Monoclinic HfNb3N4 from first principles

This crystal was derived from HfNb3N4 (Imm2; itself made from NbN by substitution) by rearranging the Nb and Hf atoms into a pattern of space group C2/m.

Method
Structure relaxed by r2SCAN in the program VASP. Relaxed separately: PBE (VASP) and the machine-learned potential PET-OMat-S.

Computing times, on virtual CPUs of a shared server
Method | k-points | One run
r2SCAN (VASP) | 6×6×6 | 4.7 min on 8 CPUs
PBE (VASP) | 6×6×6 | 2.8 min on 6 CPUs
r2SCAN+rVV10 (VASP) | 6×6×6 | 9.6 min on 8 CPUs
PET-OMat-S | n/a | under 1 s on 1 CPU
One run is the wall time to compute the 16-atom cell from scratch, at fixed geometry with those k-points, plus any analysis of its bands, orbitals and charges, which differs between methods.

The density of states is a broadened average over interpolated bands, and can be 20% or more from the value at the Fermi level itself. The k-mesh alone can make changes of about 3% in the density of states, so its trend here is hardly resolved.

Structure
{"space_group": "C2/m (No. 12)", "abc_angstrom": [10.421, 6.016, 7.605], "angles": [90, 133.23, 90], "sites": [["N", "2d", 0, 0.5, 0.5], ["N", "4f", 0.25, 0.25, 0.5], ["N", "4i", 0.7497, 0, 0.0019], ["N", "4g", 0, 0.2537, 0], ["N", "2c", 0, 0, 0.5], ["Nb", "8j", 0.4577, 0.2516, 0.25], ["Nb", "4i", 0.7094, 0, 0.2494], ["Hf", "4i", 0.2089, 0, 0.251]]}

Properties
Formation energy (eV/atom): r2SCAN gives −1.496, PBE gives −1.284, PET-OMat-S gives −1.248
Volume per atom (Å³): r2SCAN gives 10.86, PBE gives 10.94, PET-OMat-S gives 11.11
Bulk modulus (GPa): PET-OMat-S gives 303
Density of states within 0.4 eV of E_F (states/eV per atom): r2SCAN gives 0.29, PBE gives 0.31

It has no band gap in r2SCAN, and the states at the Fermi level are mainly Nb d.

Stability
At 0 K, PET-OMat-S finds no imaginary vibration at the zone centre. In r2SCAN another ordering, of space group C2/c, lies 3 meV/atom lower.